Relaxed structures: InSe

In InSe, every Se atom was replaced by S or Te. Each began in the structure of InSe, and the atoms and the lattice relaxed within its symmetry.

InS (C2/m), held on the lattice of InSe, relaxed in PBE+D3(BJ) (GPAW):
{"group": "C2/m", "cell": {"a": 11.846, "b": 4.127, "c": 4.505, "beta": 110.78}, "sites": [["In", "4i", 0.1167, 0, 0.9739], ["S", "4i", 0.1582, 0.5, 0.6677]]}
